Relaxed structures: Sn5Ge3Si2

The amount of Al in Sn5Ge3Si2 was varied, by putting it in place of one Ge atom (next to 2 Si and 2 Sn) in cells of 30 and 20 atoms. In each cell the atoms and the lattice relaxed.

Sn5Ge3Si2 (Cm), relaxed in PBE (GPAW):
{"group": "Cm", "cell": {"a": 14.397, "b": 4.335, "c": 10.641, "beta": 119.37}, "sites": [["Ge", "2a", 0.0014, 0, 0.4846], ["Ge", "2a", 0.192, 0, 0.5404], ["Ge", "2a", 0.314, 0.5, 0.9631], ["Si", "2a", 0.1987, 0, 0.3155], ["Si", "2a", 0.395, 0, 0.0931], ["Sn", "2a", 0.0023, 0, 0.7354], ["Sn", "2a", 0.099, 0.5, 0.1697], ["Sn", "2a", 0.1136, 0.5, 0.9124], ["Sn", "2a", 0.2924, 0.5, 0.6965], ["Sn", "2a", 0.3916, 0, 0.3393]]}

Sn5Ge3Si2 (Cm), relaxed in rSCAN (VASP):
{"group": "Cm", "cell": {"a": 14.265, "b": 4.295, "c": 10.539, "beta": 119.41}, "sites": [["Ge", "2a", 0.1864, 0, 0.0376], ["Ge", "2a", 0.3083, 0.5, 0.459], ["Ge", "2a", 0.4984, 0.5, 0.5152], ["Si", "2a", 0.1052, 0.5, 0.9074], ["Si", "2a", 0.3011, 0.5, 0.6835], ["Sn", "2a", 0.1078, 0.5, 0.6599], ["Sn", "2a", 0.2077, 0, 0.3038], ["Sn", "2a", 0.3867, 0, 0.0885], ["Sn", "2a", 0.4007, 0, 0.8306], ["Sn", "2a", 0.4977, 0.5, 0.2646]]}

Al substituting for Ge (next to 2 Si and 2 Sn) in Sn5Ge3Si2 (Cm), 11.1% Al, relaxed in PBE (GPAW):
30
Lattice="7.215 -6.4588 0.0258 7.215 6.4588 0.0258 -5.2141 0 9.2957" pbc="T T T"
Si 5.224 -4.266 0.882
Si 5.206 0 0.892
Si 5.224 4.266 0.882
Sn 7.752 -4.284 1.608
Sn 7.747 0 1.592
Sn 7.752 4.284 1.608
Si 1.215 0 2.928
Si 8.464 -2.145 2.962
Si 8.464 2.145 2.962
Sn 3.901 -4.287 3.172
Sn 3.865 0 3.176
Sn 3.901 4.287 3.172
Ge -2.485 0 4.488
Ge 4.706 -2.143 4.557
Ge 4.706 2.143 4.557
Ge 7.172 -2.128 5.038
Ge -0.043 0 5.027
Ge 7.172 2.128 5.038
Sn 0.571 -2.169 6.481
Sn 7.764 0 6.54
Sn 0.571 2.169 6.481
Sn 10.59 0 6.829
Sn 3.381 -2.126 6.868
Sn 3.381 2.126 6.868
Sn 4.099 -4.318 8.511
Sn 4.146 0 8.55
Sn 4.099 4.318 8.511
Ge -0.491 -2.136 8.976
Al 6.762 0 9.048
Ge -0.491 2.136 8.976

Al substituting for Ge (next to 2 Si and 2 Sn) in Sn5Ge3Si2 (Cm), 16.7% Al, relaxed in PBE (GPAW):
20
Lattice="-7.2081 2.1464 -0.0219 0.0009 8.5888 0.0074 -1.9967 -2.1554 -9.3568" pbc="T T T"
Si -3.992 0.017 -8.491
Si -4.011 4.263 -8.486
Sn -8.666 2.167 -7.778
Sn -8.679 6.414 -7.813
Si -7.953 4.303 -6.416
Si -7.98 8.567 -6.448
Sn -5.321 0.017 -6.206
Sn -5.307 4.268 -6.188
Ge -4.494 2.136 -4.789
Ge -4.492 6.437 -4.831
Ge -2.029 2.129 -4.32
Ge -2.028 6.454 -4.33
Sn -1.467 -0.007 -2.822
Sn -1.435 4.289 -2.842
Sn -5.856 2.126 -2.516
Sn -5.823 6.46 -2.519
Sn -5.11 4.285 -0.818
Sn -5.077 8.589 -0.802
Ge -2.476 4.296 -0.33
Al -2.447 8.593 -0.303

Al substituting for Ge (next to 2 Si and 2 Sn) in Sn5Ge3Si2 (Cm), 16.7% Al, relaxed in rSCAN (VASP):
20
Lattice="-7.1432 2.1281 -0.0204 0.0013 8.517 0.0072 -1.9771 -2.1373 -9.274" pbc="T T T"
Si -3.957 0.021 -8.421
Si -3.976 4.224 -8.416
Sn -8.583 2.149 -7.71
Sn -8.596 6.36 -7.744
Si -7.911 8.496 -6.379
Si -7.883 4.268 -6.347
Sn -5.267 0.017 -6.144
Sn -5.253 4.232 -6.127
Ge -4.447 6.383 -4.786
Ge -4.45 2.118 -4.744
Ge -2.016 2.113 -4.279
Ge -2.014 6.397 -4.287
Sn -1.449 -0.006 -2.803
Sn -1.421 4.252 -2.817
Sn -5.798 2.111 -2.495
Sn -5.768 6.401 -2.499
Sn -5.062 4.25 -0.812
Sn -5.04 8.515 -0.801
Ge -2.453 4.261 -0.331
Al -2.429 8.521 -0.307
